Computed properties of Zr2HfC2N (P-3m1)

Zr2HfC2N was derived from Zr2NbC2N (P-3m1; itself made from ZrC by substitution) by replacing Nb by Hf.

Structure relaxed by r2SCAN in our DFT code. Relaxed separately: PBEsol (our DFT code).

Computing times, on virtual CPUs of a shared AMD EPYC server
Method | k-points | One run
r2SCAN (our DFT code) | 13×13×5 | 36 s on 1 CPU
PBEsol (our DFT code) | 13×13×5 | 24 s on 1 CPU
MS2 (VASP) | 13×13×5 | not given
OFR2 (VASP) | 13×13×5 | not given
HSE06 (our DFT code) | 11×11×4 | 37 s on 4 CPUs
One run is the wall time to compute the 6-atom cell from scratch, at fixed geometry with those k-points, plus any analysis of its bands, orbitals and charges, which differs between methods.

The formation energy's elemental references include diamond-cubic C. The plasma energy is the unscreened one, from the bands' slopes on the Fermi surface, which was sampled on a fine grid of its own, and not on the k-mesh. It is not the plasmon's energy, which is shifted by transitions between bands. Among metals that have been measured, Drude fits to optical data mostly come within 10% of such values for simple and noble metals. They are up to about 40% lower for transition metals and their compounds, and lower still for strongly correlated ones. The mean over directions is a root mean square. Spin-orbit coupling can matter with Hf: in tests on metals with 5d elements, it lowered the plasma energy by 5% typically and 17% at most. The resistivity is only the part that phonons cause in a perfect, ordered crystal, by the Boltzmann equation with harmonic phonons and no thermal expansion. In tests, half of 74 compounds measured 1.1 to 2 times r2SCAN's value, or 1.2 to 2.1 times PBEsol's, in part from their defects. A quarter measured more, carbides often several times as much, and a few about a third less than was computed. Spin-orbit coupling is left out, and can matter with Hf: in tests with Ta, W, Re, Ir and Pt, leaving it out put the resistivity 4 to 36% low. The mean over directions is the inverse of the mean conductivity, and is near a polycrystal's value.

The crystal is trigonal (P-3m1). Its primitive cell in extended XYZ format, in Å:
6
Lattice="3.2884 0 0 -1.6442 2.8478 0 0 0 8.0465" pbc="T T T"
C 1.644 0.949 1.355
C 0 1.899 6.691
N 0 0 4.023
Zr 1.644 0.949 5.402
Zr 0 1.899 2.645
Hf 0 0 0

Formation energy (eV/atom): r2SCAN gives −1.433, PBEsol gives −1.328
Volume per atom (Å³): r2SCAN gives 12.56, PBEsol gives 12.27
Resistivity from phonons at 300 K (mean over directions), in μΩ cm: r2SCAN gives 11.6, PBEsol gives 11.1
Drude plasma energy (mean over directions), in eV: r2SCAN gives 5.32, PBEsol gives 5.30

It has no band gap in r2SCAN. It has none in HSE06 either.

At 0 K, r2SCAN finds no imaginary vibration in a supercell of 300 atoms.